Orthorhombic Sb2V2O7 from first principles

The starting structure is that of Cd2Sb2O7 (Imma), with Cd replaced by V.

Method
VASP relaxed the atoms and the lattice in PBE+U, with PBE PAW potentials (O, V_pv, Sb), a 520 eV cutoff, Gaussian smearing of 0.05 eV, U = 3.25 eV on V d and 4×4×4 k-points along the computed cell's own vectors. r2SCAN was run once at that geometry, with no U, from the same starting spins. The spins are collinear and spin–orbit coupling is left out, so no moment has an orbital part. An atom's moment is the part within a sphere round it, so the atoms' moments needn't add up to the cell's. In a test, such moments on V to Ni lay typically 0.2 to 0.4 μB from measured ordered moments. In a test, a search of spin orders like the one below ended with antiparallel spins for three in four known antiferromagnets, and with parallel ones for seven in eight ferromagnets.

Computing times, on virtual CPUs of a shared Intel Xeon server
Method | k-points | Work | Runs | Total CPU time
PBE+U (VASP) | 4×4×4 | 1 cell of 22 atoms, relaxed | 6 | 2.5 h
r2SCAN (VASP) | 4×4×4 | 1 cell of 22 atoms, fixed geometry | 1 | 34 min
A total includes any relaxation, mostly from another method's geometry, and further runs for band edges, spin states, other properties or references, whose cells and meshes can differ.

The PBE+U formation energy is against the pure elements, each relaxed by the same method but with no U on V. It includes the fitted corrections of Wang et al. (2021) that the Materials Project uses: −0.687 eV for each O and −1.700 eV for each V. In a test on known compounds, such values lay typically 0.05 eV per atom from measured enthalpies, and over 0.18 in one case of ten. It doesn't show whether the crystal is stable against other compounds.

Structure
The crystal is orthorhombic (Imma). Its 22-atom cell in fractional coordinates:
a, b, c = 7.253, 7.253, 7.253 Å; α, β, γ = 120.85°, 90.41°, 118.69°
O 0.5593 0.2229 0.8968
O 0.4407 0.3374 0.6636
O 0.8262 0.6626 0.6032
O 0.1738 0.7771 0.8364
O 0.4407 0.7771 0.1032
O 0.5593 0.6626 0.3364
O 0.1738 0.3374 0.3968
O 0.8262 0.2229 0.1636
O 0.407 0.157 0.25
O 0.593 0.843 0.75
O 0.8399 0.7398 0.1001
O 0.1601 0.2602 0.8999
O 0.1397 0.7398 0.3999
O 0.8603 0.2602 0.6001
V 0 0.5 0
V 0 0 0.5
V 0 0 0
V 0.5 0 0.5
Sb 0.5 0 0
Sb 0.5 0.5 0.5
Sb 0.5 0.5 0
Sb 0 0.5 0.5

Spin moments in μB, in the same order of atoms:
PBE+U: 0.01 0.01 0.01 0.01 0.01 0.01 0.01 0.01 −0.02 −0.02 −0.01 −0.01 −0.01 −0.01 2.74 2.74 −2.71 −2.71 −0.01 −0.01 0.00 0.00
r2SCAN: 0.01 0.01 0.01 0.01 0.01 0.01 0.01 0.01 −0.02 −0.02 −0.01 −0.01 −0.01 −0.01 2.68 2.68 −2.63 −2.63 −0.01 −0.01 0.00 0.00

Results
Property | Method and value
Net spin moment of the 22-atom cell | PBE+U gives 0.00 μB, r2SCAN gives 0.02 μB
Formation energy | PBE+U gives −1.917 eV/atom
Volume | PBE+U gives 12.30 Å³ per atom

In PBE+U the state given has antiparallel spins that cancel, and a gap at the computed k-points. Its spins started with sizes of 3 μB on V. The crystal was first relaxed from a start with parallel spins, and two other patterns of signs were then tried at that geometry. The lower lay 12 meV per atom of V below the first state, so it was relaxed in its turn and is the one given. The first had parallel spins, with a net moment of 11.97 μB for this cell. An order that wasn't tried may lie lower. The relaxation kept the symmetry of the atoms and their starting spins. Any distortions of under 0.02 Å were then averaged out.